Relaxed structures: Ga5PAs4

Biaxial strain was applied to Ga5PAs4 in the (0001) plane. Positive strain is tensile. Indices refer to the conventional cell of the ordered crystal (R3m). On the cubic axes of the simpler crystal in which P and As aren't told apart, (0001) is of the type {111}. The atoms and the rest of the lattice relaxed, so that the only stress is the imposed one.

Ga5PAs4 (R3m), -1% biaxial strain in the (0001) plane, relaxed in PBE (VASP):
{"group": "R3m", "cell": {"a": 3.99, "c": 49.548}, "sites": [["As", "3a", 0, 0, 0.051], ["As", "3a", 0, 0, 0.2494], ["As", "3a", 0, 0, 0.6502], ["As", "3a", 0, 0, 0.8487], ["Ga", "3a", 0, 0, 0.0009], ["Ga", "3a", 0, 0, 0.1993], ["Ga", "3a", 0, 0, 0.4017], ["Ga", "3a", 0, 0, 0.6001], ["Ga", "3a", 0, 0, 0.7984], ["P", "3a", 0, 0, 0.4499]]}

Ga5PAs4 (R3m), +1% biaxial strain in the (0001) plane, relaxed in PBE (VASP):
{"group": "R3m", "cell": {"a": 4.071, "c": 49.135}, "sites": [["As", "3a", 0, 0, 0.151], ["As", "3a", 0, 0, 0.3494], ["As", "3a", 0, 0, 0.7502], ["As", "3a", 0, 0, 0.9487], ["Ga", "3a", 0, 0, 0.2016], ["Ga", "3a", 0, 0, 0.4001], ["Ga", "3a", 0, 0, 0.5985], ["Ga", "3a", 0, 0, 0.8008], ["Ga", "3a", 0, 0, 0.9993], ["P", "3a", 0, 0, 0.5499]]}

Ga5PAs4 (R3m), +2% biaxial strain in the (0001) plane, relaxed in PBE (VASP):
{"group": "Cm", "cell": {"a": 7.121, "b": 4.111, "c": 16.485, "beta": 98.28}, "sites": [["As", "2a", 0.1508, 0, 0.4526], ["As", "2a", 0.2501, 0.5, 0.2504], ["As", "2a", 0.3494, 0, 0.0481], ["As", "2a", 0.4487, 0.5, 0.8459], ["Ga", "2a", 0.0987, 0.5, 0.796], ["Ga", "2a", 0.2018, 0, 0.6053], ["Ga", "2a", 0.301, 0.5, 0.403], ["Ga", "2a", 0.4002, 0, 0.2007], ["Ga", "2a", 0.4995, 0.5, 0.9984], ["P", "2a", 0.0499, 0.5, 0.6495]]}

Ga5PAs4 (R3m), +2% biaxial strain in the (0001) plane, other dimensions held, relaxed in PBE (VASP):
{"group": "Cm", "cell": {"a": 7.121, "b": 4.111, "c": 16.613, "beta": 98.21}, "sites": [["As", "2a", 0.151, 0, 0.4528], ["As", "2a", 0.2502, 0.5, 0.2506], ["As", "2a", 0.3495, 0, 0.0483], ["As", "2a", 0.4487, 0.5, 0.8461], ["Ga", "2a", 0.0985, 0.5, 0.7958], ["Ga", "2a", 0.2017, 0, 0.6051], ["Ga", "2a", 0.301, 0.5, 0.4028], ["Ga", "2a", 0.4001, 0, 0.2005], ["Ga", "2a", 0.4994, 0.5, 0.9982], ["P", "2a", 0.0499, 0.5, 0.6497]]}
